Relaxed structures: In2O3

In In2O3, every In atom was replaced by Al, Sc or Ga. Each began in the structure of In2O3, and the atoms and the lattice relaxed within its symmetry.

Al2O3 (Pbcn), relaxed in LDA (CP2K):
{"group": "Pbcn", "cell": {"a": 6.954, "b": 4.765, "c": 4.904}, "sites": [["Al", "8d", 0.1094, 0.248, 0.5311], ["O", "4c", 0, 0.0497, 0.25], ["O", "8d", 0.1537, 0.3925, 0.8976]]}

Sc2O3 (Pbcn), relaxed in PBEsol (VASP):
{"group": "Pbcn", "cell": {"a": 7.717, "b": 5.314, "c": 5.461}, "sites": [["O", "4c", 0, 0.0455, 0.25], ["O", "8d", 0.1513, 0.3923, 0.8979], ["Sc", "8d", 0.1134, 0.2475, 0.5293]]}

Sc2O3 (Pbcn), relaxed in LDA (CP2K):
{"group": "Pbcn", "cell": {"a": 7.63, "b": 5.259, "c": 5.399}, "sites": [["O", "4c", 0, 0.0451, 0.25], ["O", "8d", 0.1511, 0.3923, 0.8978], ["Sc", "8d", 0.1137, 0.2475, 0.5296]]}

Ga2O3 (Pbcn), relaxed in LDA (CP2K):
{"group": "Pbcn", "cell": {"a": 7.312, "b": 4.994, "c": 5.098}, "sites": [["Ga", "8d", 0.1143, 0.2476, 0.5282], ["O", "4c", 0, 0.0463, 0.25], ["O", "8d", 0.1529, 0.3916, 0.8971]]}

Sc2O3 (Pbcn), held on the lattice of In2O3, relaxed in r2SCAN (VASP):
{"group": "Pbcn", "cell": {"a": 7.991, "b": 5.527, "c": 5.622}, "sites": [["O", "4c", 0, 0.0434, 0.25], ["O", "8d", 0.1509, 0.3924, 0.9005], ["Sc", "8d", 0.1102, 0.2488, 0.526]]}

Sc2O3 (Pbcn), held on the lattice of In2O3, relaxed in PBEsol (VASP):
{"group": "Pbcn", "cell": {"a": 7.977, "b": 5.528, "c": 5.615}, "sites": [["O", "4c", 0, 0.0422, 0.25], ["O", "8d", 0.1505, 0.3925, 0.9017], ["Sc", "8d", 0.1096, 0.2491, 0.5252]]}

Sc2O3 (Pbcn), held on the lattice of In2O3, relaxed in LDA (CP2K):
{"group": "Pbcn", "cell": {"a": 7.928, "b": 5.502, "c": 5.581}, "sites": [["O", "4c", 0, 0.0413, 0.25], ["O", "8d", 0.1499, 0.3922, 0.9022], ["Sc", "8d", 0.1091, 0.2494, 0.5249]]}
